Relaxed structures from a DFT study of B on O's site in Sc2O3 (Ia-3)

They can include metastable forms and reference structures, such as a clean host or a free molecule. Learned potentials proposed many of the starting structures, and made any amorphous part.

A periodic cell (BO95Sc64, charge +5), relaxed in r2SCAN:
160
Lattice="-9.8336 -9.8336 0 -9.8336 0 -9.8336 0 -9.8336 -9.8336" pbc="T T T"
Sc -19.653 -19.644 -19.654
Sc -14.763 -14.76 -19.654
O -11.227 -11.142 -18.745
O -13.822 -13.376 -18.376
O -16.04 -15.706 -18.281
Sc -12.037 -9.975 -17.349
Sc -12.643 -14.777 -17.203
Sc -14.78 -12.315 -16.87
O -13.478 -10.801 -16.153
O -15.871 -18.272 -16.069
O -16.046 -13.842 -16.127
O -10.831 -11.181 -16.052
O -13.845 -16.174 -16.024
O -18.405 -16.245 -15.687
O -13.358 -13.477 -15.695
O -10.658 -8.294 -15.318
Sc -12.294 -16.886 -14.741
Sc -9.854 -14.774 -14.737
Sc -14.706 -14.722 -14.732
Sc -17.192 -12.64 -14.725
Sc -12.359 -11.994 -14.733
Sc -9.859 -10.183 -14.67
Sc -4.925 -9.854 -14.71
Sc -7.179 -7.578 -14.682
B -10.011 -7.653 -14.269
O -13.311 -8.561 -13.905
O -13.387 -18.395 -13.79
O -16.113 -15.979 -13.782
O -11.231 -13.466 -13.789
O -8.384 -11.117 -13.774
O -8.978 -8.344 -13.652
O -10.588 -6.596 -13.603
O -13.795 -11.225 -13.461
O -10.784 -16.158 -13.447
O -18.4 -13.841 -13.359
O -15.692 -13.342 -13.446
O -13.458 -15.699 -13.341
O -8.54 -13.819 -13.348
O -11.092 -10.82 -13.336
O -6.257 -8.842 -13.328
Sc -14.707 -17.193 -12.585
Sc -9.808 -12.386 -12.572
Sc -11.954 -14.772 -12.278
Sc -16.861 -14.712 -12.252
Sc -2.806 -9.852 -12.263
Sc -12.636 -9.83 -12.293
Sc -7.663 -9.894 -12.208
Sc -11.993 -4.854 -12.214
Sc -9.839 -17.216 -11.937
Sc -14.738 -12.289 -11.939
Sc -4.928 -12.298 -11.93
Sc -9.813 -7.366 -11.71
O -11.127 -18.735 -11.164
O -8.537 -15.7 -11.236
O -13.469 -13.812 -11.217
O -16.032 -10.779 -11.225
O -6.205 -10.783 -11.217
O -11.1 -8.909 -11.227
O -13.78 -8.452 -11.16
O -8.548 -5.836 -11.192
O -10.778 -13.364 -11.106
O -8.876 -11.25 -11.102
O -18.738 -11.226 -11.059
O -3.979 -8.442 -11.099
O -5.862 -6.288 -11.109
O -10.795 -3.519 -11.097
O -6.308 -13.472 -10.762
O -16.155 -13.445 -10.758
O -13.328 -11.114 -10.796
O -8.421 -8.555 -10.811
O -11.23 -6.202 -10.81
O -11.221 -16.047 -10.741
O -3.542 -11.133 -10.749
Sc -7.352 -16.872 -9.87
Sc -9.823 -14.726 -9.874
Sc -17.198 -11.95 -9.852
Sc -14.713 -9.83 -9.887
Sc -12.301 -12.642 -9.832
Sc -7.371 -11.97 -9.794
Sc -9.844 -9.882 -9.798
Sc -4.937 -9.84 -9.816
Sc -12.302 -7.748 -9.811
Sc -2.494 -7.715 -9.834
Sc -7.357 -7.004 -9.803
Sc -9.832 -4.881 -9.793
Sc -4.921 -4.908 -9.83
Sc -12.319 -2.82 -9.815
O -8.425 -13.479 -8.868
O -11.231 -11.139 -8.879
O -16.107 -8.56 -8.936
O -6.339 -8.549 -8.895
O -13.353 -6.222 -8.897
O -3.545 -6.206 -8.883
O -8.457 -3.584 -8.872
O -8.878 -16.118 -8.579
O -15.657 -11.242 -8.571
O -10.769 -8.452 -8.551
O -13.827 -13.332 -8.543
O -5.862 -11.232 -8.539
O -8.913 -6.298 -8.543
O -11.128 -13.843 -8.442
O -8.56 -10.797 -8.424
O -13.466 -8.906 -8.441
O -3.66 -8.905 -8.434
O -1.012 -8.471 -8.396
O -6.224 -5.845 -8.433
O -11.125 -3.971 -8.416
O -8.564 -0.819 -8.278
Sc -9.857 -12.302 -7.718
Sc -14.743 -7.372 -7.74
Sc -4.969 -7.383 -7.734
Sc -9.827 -2.483 -7.711
Sc -16.702 -9.928 -7.497
Sc -7.686 -14.742 -7.408
Sc -11.947 -9.841 -7.354
Sc -7.049 -9.841 -7.361
Sc -7.741 -4.924 -7.356
Sc -2.874 -4.864 -7.41
Sc -0.184 -7.081 -7.209
Sc -9.84 -7.389 -7.015
Sc -4.904 -2.467 -6.999
O -13.486 -10.753 -6.277
O -8.554 -8.903 -6.292
O -11.137 -5.872 -6.297
O -1.389 -5.794 -6.284
O -6.217 -3.973 -6.299
O -8.884 -13.41 -6.208
O -10.785 -11.263 -6.184
O -5.863 -8.454 -6.202
O -4.053 -6.287 -6.222
O -8.921 -3.498 -6.18
O -6.324 -11.141 -5.854
O -6.334 -1.283 -5.866
O -11.232 -8.568 -5.845
O -8.445 -6.201 -5.848
O -3.543 -3.617 -5.844
Sc -2.668 -6.96 -4.964
Sc -9.829 -14.631 -4.949
Sc -12.306 -11.944 -4.902
Sc -4.949 -9.855 -4.929
Sc -9.832 -9.845 -4.902
Sc -7.386 -7.727 -4.91
Sc -4.96 -4.885 -4.91
Sc -7.362 -2.839 -4.918
O -6.288 -6.208 -3.97
O -1.406 -3.702 -3.953
O -8.445 -11.145 -3.937
O -8.892 -8.457 -3.612
O -5.857 -3.522 -3.622
O -4.005 -1.388 -3.614
O -11.134 -10.808 -3.495
O -6.19 -8.9 -3.511
O -3.564 -5.869 -3.543
Sc -9.837 -12.282 -2.769
Sc -4.933 -7.392 -2.809
Sc -7.721 -9.834 -2.451
Sc -7.018 -4.927 -2.451
O -3.637 -3.986 -1.393
O -5.837 -6.327 -1.295
O -8.449 -8.552 -0.914

A periodic cell (BO47Sc32, charge +5), relaxed in HSE06:
80
Lattice="0 0 -9.8336 0 9.8336 0 9.8336 0 0" pbc="T T T"
Sc 4.95 0.021 -9.803
Sc 9.776 0.017 -9.83
Sc 7.344 2.138 -9.809
Sc 4.902 4.963 -9.81
Sc 9.826 4.993 -9.793
Sc 7.362 7.062 -9.818
Sc 2.46 7.699 -9.762
O 3.491 1.315 -8.948
O 6.304 3.669 -8.893
O 8.439 8.578 -8.887
O 1.371 6.255 -8.846
O 8.883 1.407 -8.54
O 0.908 3.56 -8.548
O 5.848 6.343 -8.528
O 6.199 0.974 -8.447
O 3.601 4.007 -8.434
O 8.531 5.9 -8.424
O 3.94 8.48 -8.447
O 1.255 8.989 -8.412
Sc 4.938 2.526 -7.776
Sc 9.81 7.383 -7.704
Sc 2.818 0.044 -7.502
Sc 7.667 0.006 -7.433
Sc 2.091 4.946 -7.401
Sc 7.016 4.941 -7.383
Sc 9.699 2.603 -7.079
Sc 4.944 7.326 -7.066
O 4.034 1.414 -6.302
O 8.513 4.001 -6.285
O 3.608 5.914 -6.28
O 6.131 8.879 -6.315
O 5.84 3.549 -6.193
O 0.915 6.283 -6.176
O 8.785 8.413 -6.195
O 8.457 1.297 -5.878
O 1.359 3.557 -5.91
O 6.287 6.207 -5.856
O 1.525 0.628 -5.736
O 3.251 8.734 -5.638
Sc 2.717 2.329 -5.14
Sc 5.029 0.037 -4.963
Sc 9.545 9.715 -4.981
Sc 7.35 2.823 -4.917
Sc 9.811 4.924 -4.885
Sc 4.954 4.959 -4.908
Sc 2.441 6.899 -4.895
Sc 7.293 7.66 -4.876
B 2.349 9.585 -4.844
O 1.448 8.746 -4.029
O 3.124 0.637 -3.918
O 6.188 1.347 -3.948
O 3.599 3.583 -3.909
O 8.432 6.185 -3.945
O 8.982 3.413 -3.632
O 3.965 6.289 -3.609
O 5.827 8.486 -3.631
O 6.267 4.024 -3.518
O 1.272 5.92 -3.507
O 8.528 8.88 -3.49
Sc 5.054 2.652 -2.698
Sc 9.778 7.344 -2.738
Sc 6.988 0.023 -2.414
Sc 2.796 4.96 -2.396
Sc 7.708 4.977 -2.41
Sc 2.168 9.734 -2.205
Sc 4.926 7.373 -2.096
Sc 9.718 2.608 -1.954
O 8.517 0.992 -1.388
O 1.264 4.047 -1.355
O 6.201 5.883 -1.376
O 5.832 1.413 -1.272
O 3.969 3.588 -1.262
O 8.874 6.349 -1.271
O 0.961 8.425 -1.266
O 3.659 8.907 -1.32
O 1.366 1.352 -1.121
O 8.418 3.688 -0.9
O 3.521 6.248 -0.916
O 6.299 8.57 -0.935
Sc 2.449 2.864 -0.008

A periodic cell (BO47Sc32, charge +4, net moment 1 μB), relaxed in HSE06:
80
Lattice="0 0 -9.8336 0 9.8336 0 9.8336 0 0" pbc="T T T"
Sc 4.941 0.032 -9.813
Sc 9.776 0.029 -9.818
Sc 7.352 2.148 -9.814
Sc 2.445 2.866 -9.829
Sc 4.901 4.971 -9.811
Sc 9.819 4.982 -9.811
Sc 7.358 7.064 -9.82
Sc 2.45 7.723 -9.788
O 3.508 1.327 -8.931
O 6.299 3.677 -8.891
O 1.37 6.261 -8.857
O 8.432 8.576 -8.875
O 8.879 1.419 -8.529
O 0.905 3.573 -8.547
O 5.84 6.353 -8.525
O 3.947 8.48 -8.467
O 6.199 0.979 -8.439
O 3.601 4.017 -8.436
O 8.527 5.902 -8.429
O 1.263 8.983 -8.424
Sc 4.925 2.523 -7.755
Sc 9.811 7.396 -7.697
Sc 2.83 0.044 -7.502
Sc 7.685 0.013 -7.415
Sc 2.084 4.943 -7.404
Sc 7.005 4.955 -7.386
Sc 9.68 2.629 -7.083
Sc 4.933 7.339 -7.053
O 4.003 1.433 -6.271
O 8.505 4.025 -6.29
O 3.608 5.895 -6.287
O 6.142 8.887 -6.325
O 5.852 3.554 -6.193
O 0.912 6.271 -6.182
O 8.817 8.455 -6.174
O 8.469 1.327 -5.87
O 1.344 3.54 -5.912
O 6.28 6.218 -5.85
O 1.565 0.53 -5.783
O 3.296 8.67 -5.678
Sc 5.038 0.055 -4.97
Sc 2.603 2.269 -5.037
Sc 7.356 2.844 -4.907
Sc 4.944 4.946 -4.916
Sc 9.802 4.92 -4.879
Sc 2.438 6.868 -4.897
Sc 7.319 7.684 -4.887
B 2.39 9.508 -4.869
Sc 9.588 9.795 -4.91
O 1.483 8.674 -4.057
O 8.436 6.204 -3.957
O 3.195 0.523 -3.938
O 6.204 1.355 -3.946
O 3.594 3.557 -3.91
O 8.905 3.5 -3.615
O 3.964 6.274 -3.611
O 5.839 8.492 -3.635
O 6.244 4.039 -3.514
O 1.271 5.895 -3.505
O 8.531 8.873 -3.478
Sc 5.059 2.659 -2.7
Sc 9.78 7.345 -2.75
Sc 6.996 0.023 -2.411
Sc 2.799 4.94 -2.399
Sc 7.719 4.968 -2.417
Sc 2.103 9.801 -2.239
Sc 4.911 7.392 -2.105
Sc 9.766 2.552 -2.025
O 8.515 0.987 -1.376
O 1.271 4.027 -1.361
O 6.195 5.893 -1.375
O 5.836 1.422 -1.276
O 3.975 3.586 -1.259
O 8.876 6.35 -1.277
O 0.941 8.447 -1.286
O 3.628 8.944 -1.342
O 1.357 1.342 -0.989
O 8.431 3.674 -0.917
O 3.512 6.255 -0.928
O 6.289 8.575 -0.937

A periodic cell (BO47Sc32, charge +3), relaxed in HSE06:
80
Lattice="0 0 -9.8336 0 9.8336 0 9.8336 0 0" pbc="T T T"
Sc 4.903 0.009 -9.796
Sc 7.334 2.164 -9.789
Sc 0.024 4.942 -9.798
Sc 7.393 7.036 -9.832
Sc 2.489 7.716 -9.82
Sc 0.089 9.827 -9.746
O 3.523 1.302 -8.898
O 6.34 3.644 -8.907
O 1.398 6.234 -8.893
O 8.479 8.569 -8.9
O 8.903 1.41 -8.614
O 6.216 0.962 -8.456
O 0.97 3.538 -8.549
O 3.655 3.992 -8.451
O 5.88 6.316 -8.548
O 3.976 8.459 -8.545
O 8.561 5.87 -8.443
O 1.302 8.929 -8.406
Sc 4.952 2.5 -7.755
Sc 0.005 7.356 -7.73
Sc 2.845 0.002 -7.387
Sc 7.708 0.013 -7.401
Sc 7.048 4.931 -7.379
Sc 2.141 4.95 -7.39
Sc 4.92 7.375 -7.051
Sc 0.009 2.505 -7.036
O 4.047 1.405 -6.256
O 8.562 3.979 -6.303
O 3.658 5.872 -6.308
O 6.2 8.907 -6.314
O 1.353 1.001 -6.203
O 5.883 3.546 -6.216
O 0.966 6.335 -6.213
O 8.87 8.422 -6.185
O 8.487 1.27 -5.887
O 1.411 3.66 -5.873
O 6.339 6.23 -5.87
O 3.529 8.563 -5.871
Sc 2.671 2.24 -5.099
Sc 0.072 9.752 -5.098
Sc 0.022 4.954 -4.951
Sc 7.329 7.694 -4.967
Sc 4.904 9.824 -4.958
Sc 7.396 2.798 -4.93
Sc 4.966 4.954 -4.922
Sc 2.496 7.03 -4.932
O 6.23 1.296 -3.984
O 3.582 3.681 -3.999
O 8.478 6.293 -3.953
O 1.387 8.565 -3.981
O 3.448 1.033 -3.594
O 8.988 3.532 -3.642
O 4.006 6.329 -3.627
O 5.868 8.446 -3.641
O 6.259 3.976 -3.54
O 1.325 5.861 -3.535
O 8.604 9.084 -3.366
B 9.252 0.339 -2.78
Sc 4.91 2.52 -2.823
Sc 0.092 7.281 -2.769
Sc 7.739 4.943 -2.467
Sc 2.855 4.95 -2.462
Sc 2.151 9.775 -2.417
Sc 6.764 9.828 -2.444
Sc 0.04 2.639 -2.058
Sc 4.923 7.344 -2.094
O 8.615 0.82 -1.636
O 1.326 4.04 -1.382
O 6.237 5.865 -1.394
O 3.641 8.906 -1.399
O 5.872 1.412 -1.284
O 3.999 3.556 -1.304
O 8.921 6.287 -1.284
O 0.945 8.455 -1.268
O 1.396 1.335 -1.03
O 8.477 3.581 -0.958
O 3.551 6.228 -0.937
O 6.276 8.55 -0.925
Sc 2.495 2.836 -0.006
Sc 4.934 4.943 -0.001

A periodic cell (BO47Sc32, charge +2, net moment 1 μB), relaxed in HSE06:
80
Lattice="0 0 -9.8336 0 9.8336 0 9.8336 0 0" pbc="T T T"
Sc 4.891 0.012 -9.8
Sc 7.352 2.164 -9.807
Sc 0.018 4.925 -9.813
Sc 0.091 9.83 -9.746
O 3.523 1.308 -8.896
O 6.343 3.641 -8.911
O 1.393 6.234 -8.895
O 8.475 8.567 -8.893
O 8.902 1.413 -8.608
O 0.968 3.542 -8.55
O 5.879 6.317 -8.55
O 6.217 0.966 -8.453
O 3.655 3.996 -8.457
O 3.975 8.46 -8.545
O 8.556 5.875 -8.446
O 1.305 8.92 -8.415
Sc 4.938 2.491 -7.738
Sc 0.008 7.363 -7.722
Sc 2.841 0.019 -7.373
Sc 7.718 0.017 -7.394
Sc 7.047 4.931 -7.383
Sc 2.142 4.952 -7.393
Sc 0.019 2.504 -7.038
Sc 4.925 7.385 -7.049
O 1.339 0.997 -6.258
O 8.565 3.988 -6.315
O 3.659 5.88 -6.312
O 6.216 8.901 -6.322
O 4.03 1.397 -6.243
O 5.885 3.55 -6.22
O 0.967 6.336 -6.213
O 8.89 8.448 -6.168
O 8.482 1.289 -5.888
O 1.417 3.67 -5.892
O 6.344 6.232 -5.87
O 3.536 8.561 -5.871
Sc 0.079 9.821 -5.05
Sc 4.902 0.016 -4.958
Sc 2.584 2.231 -5.001
Sc 7.342 7.701 -4.961
Sc 7.399 2.809 -4.93
Sc 0.032 4.936 -4.946
Sc 4.961 4.95 -4.925
Sc 2.492 7.041 -4.934
O 6.276 1.298 -3.986
O 3.597 3.674 -4.001
O 8.486 6.289 -3.959
O 1.385 8.576 -3.99
O 8.94 3.55 -3.658
O 3.589 0.98 -3.568
O 3.997 6.325 -3.631
O 5.866 8.437 -3.644
O 6.252 3.986 -3.544
O 1.326 5.864 -3.536
O 8.574 9.041 -3.33
Sc 4.921 2.507 -2.83
Sc 0.093 7.288 -2.772
B 9.23 0.286 -2.727
Sc 2.125 0.014 -2.461
Sc 2.847 4.921 -2.473
Sc 7.745 4.931 -2.468
Sc 6.752 9.82 -2.441
Sc 0.109 2.589 -2.155
Sc 4.904 7.349 -2.096
O 8.588 0.792 -1.598
O 1.329 4.045 -1.369
O 6.233 5.866 -1.395
O 3.624 8.914 -1.401
O 5.87 1.415 -1.281
O 4.004 3.548 -1.304
O 8.919 6.288 -1.287
O 0.944 8.456 -1.272
O 1.386 1.336 -0.996
O 8.494 3.572 -0.985
O 3.544 6.221 -0.943
O 6.261 8.544 -0.918
Sc 2.487 2.84 -0.008
Sc 4.935 4.939 -0.007
Sc 7.392 7.037 -0.003
Sc 2.481 7.725 0

A periodic cell (BO47Sc32, charge +1), relaxed in HSE06:
80
Lattice="0 0 -9.8336 0 9.8336 0 9.8336 0 0" pbc="T T T"
Sc 2.506 2.807 -9.792
Sc -0.001 4.918 -9.782
Sc 0.023 9.82 -9.828
O 8.504 8.498 -8.962
O 3.536 1.277 -8.89
O 6.336 3.6 -8.899
O 1.427 6.209 -8.898
O 8.93 1.375 -8.596
O 6.2 0.913 -8.496
O 5.871 6.283 -8.549
O 3.986 8.427 -8.545
O 1.001 3.544 -8.373
O 3.667 3.976 -8.447
O 8.563 5.853 -8.422
O 1.312 8.883 -8.444
Sc 4.971 2.439 -7.729
Sc 0.005 7.393 -7.732
Sc 2.172 5.005 -7.48
Sc 7.655 9.728 -7.478
Sc 7.027 4.895 -7.364
Sc 2.817 9.816 -7.368
Sc 4.917 7.34 -7.029
Sc 9.747 2.386 -6.926
O 1.312 0.922 -6.267
O 8.538 4.005 -6.27
O 3.638 5.827 -6.282
O 6.18 8.835 -6.325
O 4.024 1.363 -6.219
O 5.878 3.507 -6.209
O 0.992 6.254 -6.229
O 8.877 8.391 -6.23
O 8.159 1.158 -6.102
O 6.323 6.189 -5.857
O 3.533 8.525 -5.854
O 1.081 3.386 -5.28
Sc 9.715 0.099 -4.971
Sc 2.607 2.071 -4.901
Sc 7.465 2.705 -4.939
Sc 4.983 4.895 -4.907
Sc 9.77 5.094 -4.947
Sc 2.486 7.043 -4.892
Sc 7.362 7.726 -4.929
Sc 4.955 9.8 -4.931
B 0.172 2.546 -4.392
O 6.314 1.257 -3.961
O 3.597 3.614 -3.998
O 1.374 8.653 -3.967
O 8.419 6.217 -3.933
O 9.108 3.493 -3.613
O 3.984 6.287 -3.617
O 5.859 8.428 -3.627
O 3.604 0.928 -3.529
O 6.305 3.931 -3.517
O 1.287 5.926 -3.519
O 8.533 8.909 -3.55
Sc 4.974 2.455 -2.804
Sc 0.006 7.431 -2.793
Sc 2.81 4.902 -2.461
Sc 7.036 9.817 -2.451
Sc 7.747 4.92 -2.422
Sc 2.184 9.758 -2.418
Sc 4.948 7.343 -2.11
Sc 0.052 2.474 -1.945
O 8.575 0.93 -1.398
O 6.244 5.831 -1.4
O 3.654 8.858 -1.4
O 5.872 1.37 -1.297
O 3.99 3.513 -1.296
O 1.321 3.996 -1.28
O 8.927 6.293 -1.27
O 0.985 8.428 -1.281
O 1.443 1.28 -1.013
O 8.466 3.629 -0.93
O 3.556 6.184 -0.942
O 6.318 8.516 -0.936
Sc 7.395 2.078 0.001
Sc 4.954 4.893 -0.014
Sc 7.396 6.998 -0.003
Sc 2.497 7.713 -0.001
Sc 4.929 9.819 -0.008

A periodic cell (BO47Sc32, net moment 1 μB), relaxed in HSE06:
80
Lattice="0 0 -9.8336 0 9.8336 0 9.8336 0 0" pbc="T T T"
Sc 7.357 2.085 -9.796
Sc 2.474 2.825 -9.822
Sc 0.002 4.929 -9.801
Sc 2.461 7.72 -9.829
Sc 9.822 9.79 -9.796
O 3.519 1.291 -8.9
O 6.314 3.616 -8.875
O 1.366 6.241 -8.926
O 8.453 8.514 -8.897
O 0.931 3.515 -8.586
O 5.872 6.297 -8.551
O 6.187 0.926 -8.454
O 8.907 1.375 -8.535
O 3.659 3.984 -8.49
O 3.978 8.441 -8.546
O 8.546 5.856 -8.424
O 1.293 8.886 -8.431
Sc 4.903 2.453 -7.729
Sc 0.003 7.365 -7.7
Sc 2.189 4.993 -7.459
Sc 2.813 0.004 -7.359
Sc 7.043 4.913 -7.366
Sc 7.689 9.799 -7.395
Sc 0.035 2.452 -6.96
Sc 4.933 7.381 -7.031
O 1.296 0.895 -6.274
O 8.567 3.963 -6.266
O 3.665 5.894 -6.31
O 6.189 8.877 -6.29
O 3.99 1.382 -6.226
O 5.857 3.523 -6.212
O 0.974 6.32 -6.205
O 8.866 8.427 -6.202
O 1.635 3.718 -6.105
O 8.309 1.231 -5.947
O 6.324 6.197 -5.864
O 3.522 8.547 -5.858
Sc 9.751 0.018 -4.951
Sc 2.394 2.233 -4.956
Sc 7.326 2.756 -4.975
Sc 4.877 0.001 -4.92
Sc 0.155 4.783 -4.945
Sc 4.93 4.933 -4.916
Sc 2.461 7.046 -4.925
Sc 7.375 7.69 -4.904
B 0.177 2.431 -4.107
O 6.259 1.278 -3.975
O 3.569 3.657 -3.983
O 8.477 6.134 -3.973
O 1.366 8.627 -3.969
O 8.963 3.308 -3.581
O 3.983 6.313 -3.625
O 5.844 8.442 -3.618
O 3.517 0.979 -3.539
O 6.261 3.953 -3.545
O 1.317 5.873 -3.535
O 8.517 8.858 -3.525
Sc 4.897 2.455 -2.824
Sc 9.827 7.356 -2.828
Sc 2.808 4.905 -2.46
Sc 7.014 9.826 -2.454
Sc 7.727 4.919 -2.448
Sc 2.143 9.776 -2.413
Sc 4.926 7.361 -2.109
Sc 9.819 2.441 -1.841
O 6.228 5.846 -1.415
O 3.629 8.883 -1.398
O 8.513 0.898 -1.317
O 5.84 1.38 -1.294
O 3.987 3.529 -1.306
O 1.3 4.011 -1.338
O 8.889 6.306 -1.293
O 0.95 8.418 -1.283
O 1.411 1.26 -0.972
O 8.4 3.649 -0.903
O 3.547 6.204 -0.933
O 6.3 8.531 -0.933
Sc 4.946 4.904 -0.018
Sc 7.384 7.015 -0.002
Sc 4.913 9.831 0.001

A periodic cell (BO47Sc32, charge -1), relaxed in HSE06:
80
Lattice="0 0 -9.8336 0 9.8336 0 9.8336 0 0" pbc="T T T"
Sc 7.379 2.077 -9.805
Sc 2.48 2.821 -9.815
Sc 0.009 4.918 -9.796
Sc 2.464 7.712 -9.827
Sc 9.831 9.794 -9.809
O 3.519 1.283 -8.895
O 6.325 3.606 -8.875
O 1.378 6.233 -8.916
O 8.476 8.494 -8.93
O 8.924 1.365 -8.566
O 0.943 3.508 -8.573
O 6.185 0.914 -8.475
O 3.669 3.975 -8.479
O 5.877 6.286 -8.546
O 3.981 8.433 -8.544
O 8.554 5.849 -8.419
O 1.3 8.885 -8.43
Sc 4.931 2.446 -7.708
Sc 0.009 7.36 -7.687
Sc 2.188 4.981 -7.442
Sc 7.669 9.75 -7.435
Sc 2.811 0.002 -7.347
Sc 7.054 4.885 -7.343
Sc 0.018 2.437 -6.954
Sc 4.929 7.36 -7.027
O 1.292 0.894 -6.261
O 8.589 3.971 -6.272
O 3.672 5.876 -6.302
O 6.174 8.855 -6.302
O 3.999 1.369 -6.227
O 5.89 3.505 -6.203
O 0.994 6.316 -6.201
O 8.845 8.408 -6.215
O 8.235 1.191 -6.066
O 1.633 3.699 -6.089
O 6.329 6.184 -5.862
O 3.523 8.539 -5.854
Sc 4.891 0.002 -4.925
Sc 9.689 0.106 -4.937
Sc 2.369 2.238 -4.921
Sc 7.487 2.702 -4.906
Sc 0.181 4.733 -4.898
Sc 4.965 4.897 -4.914
Sc 2.462 7.044 -4.918
Sc 7.385 7.682 -4.908
B 0.098 2.397 -4.123
O 6.28 1.263 -3.967
O 3.584 3.646 -3.985
O 8.478 6.156 -3.972
O 1.36 8.636 -3.968
O 3.995 6.299 -3.622
O 5.843 8.435 -3.619
O 3.531 0.968 -3.539
O 8.956 3.45 -3.535
O 6.261 3.943 -3.524
O 1.332 5.881 -3.521
O 8.509 8.851 -3.526
Sc 4.92 2.451 -2.832
Sc 9.829 7.364 -2.841
Sc 2.817 4.89 -2.462
Sc 7.75 4.91 -2.462
Sc 7.027 9.823 -2.456
Sc 2.151 9.767 -2.425
Sc 4.936 7.348 -2.11
Sc 0.011 2.454 -1.886
O 6.233 5.84 -1.406
O 3.633 8.871 -1.401
O 8.52 0.892 -1.321
O 5.845 1.374 -1.298
O 3.997 3.518 -1.302
O 1.32 4.023 -1.315
O 8.903 6.3 -1.293
O 0.962 8.413 -1.286
O 1.422 1.262 -0.992
O 8.417 3.641 -0.891
O 3.555 6.195 -0.927
O 6.303 8.522 -0.928
Sc 4.957 4.894 -0.012
Sc 7.394 6.994 -0.006
Sc 4.912 9.829 -0.005

A periodic cell (BO47Sc32, charge -2, net moment 1 μB), relaxed in HSE06:
80
Lattice="0 0 -9.8336 0 9.8336 0 9.8336 0 0" pbc="T T T"
Sc 7.38 2.076 -9.802
Sc 2.471 2.817 -9.819
Sc 0.005 4.919 -9.797
Sc 0.005 9.798 -9.816
O 3.521 1.281 -8.901
O 6.319 3.606 -8.875
O 1.381 6.228 -8.919
O 8.479 8.497 -8.933
O 8.923 1.365 -8.572
O 0.939 3.511 -8.575
O 6.189 0.91 -8.474
O 3.664 3.97 -8.478
O 5.874 6.287 -8.545
O 3.985 8.43 -8.548
O 8.551 5.854 -8.419
O 1.306 8.878 -8.442
Sc 4.929 2.441 -7.704
Sc 0.012 7.367 -7.684
Sc 2.178 4.966 -7.433
Sc 7.687 9.754 -7.425
Sc 2.811 0.007 -7.346
Sc 7.052 4.883 -7.336
Sc 0.018 2.441 -6.956
Sc 4.93 7.36 -7.022
O 1.288 0.908 -6.321
O 8.583 3.983 -6.285
O 3.675 5.867 -6.309
O 6.179 8.856 -6.308
O 4.014 1.351 -6.234
O 5.885 3.506 -6.207
O 0.999 6.31 -6.207
O 8.849 8.401 -6.222
O 8.245 1.207 -6.073
O 1.615 3.686 -6.084
O 6.329 6.187 -5.858
O 3.525 8.532 -5.853
Sc 4.897 0.007 -4.926
Sc 9.723 0.172 -4.872
Sc 2.313 2.183 -4.873
Sc 7.519 2.694 -4.886
Sc 0.192 4.717 -4.893
Sc 4.96 4.882 -4.915
Sc 2.458 7.032 -4.916
Sc 7.405 7.694 -4.913
B 0.052 2.432 -4.091
O 6.284 1.263 -3.971
O 3.591 3.636 -3.98
O 8.473 6.179 -3.97
O 1.372 8.566 -3.967
O 3.996 6.293 -3.623
O 5.851 8.436 -3.62
O 3.575 0.956 -3.527
O 8.923 3.531 -3.532
O 6.252 3.949 -3.519
O 1.333 5.869 -3.519
O 8.521 8.851 -3.511
Sc 4.922 2.449 -2.838
Sc 0 7.358 -2.847
Sc 2.812 4.867 -2.479
Sc 7.744 4.922 -2.468
Sc 2.131 9.772 -2.471
Sc 7.04 9.832 -2.466
Sc 4.932 7.352 -2.112
Sc 0.002 2.458 -1.897
O 6.225 5.846 -1.398
O 3.639 8.866 -1.406
O 8.52 0.892 -1.314
O 5.851 1.375 -1.297
O 3.995 3.51 -1.297
O 1.319 4.026 -1.308
O 8.9 6.301 -1.288
O 0.959 8.416 -1.29
O 1.421 1.266 -0.992
O 8.404 3.647 -0.884
O 3.551 6.191 -0.931
O 6.309 8.524 -0.929
Sc 4.949 4.894 -0.012
Sc 7.394 6.997 -0.004
Sc 2.465 7.714 -0.004
Sc 4.912 9.825 -0.013
